Relaxed structures: As

Sheets with different numbers of (010) layers were taken from layered As, stacked as in the bulk. Each sheet stands free in vacuum, and its atoms and in-plane lattice relaxed.

A sheet of As (Cmce), 4 layers, relaxed in PBE+D3(BJ):
16
Lattice="4.3149 0 0 0 3.7335 0 0 0 31.6861" pbc="T T F"
As 4.074 0 6.5
As 2.398 1.867 6.5
As 0.241 0 8.935
As 1.917 1.867 8.935
As 2.401 0 11.917
As 4.071 1.867 11.917
As 1.914 0 14.357
As 0.243 1.867 14.357
As 4.072 0 17.329
As 2.401 1.867 17.329
As 0.244 0 19.77
As 1.914 1.867 19.77
As 2.398 0 22.751
As 4.074 1.867 22.751
As 1.916 0 25.186
As 0.241 1.867 25.186
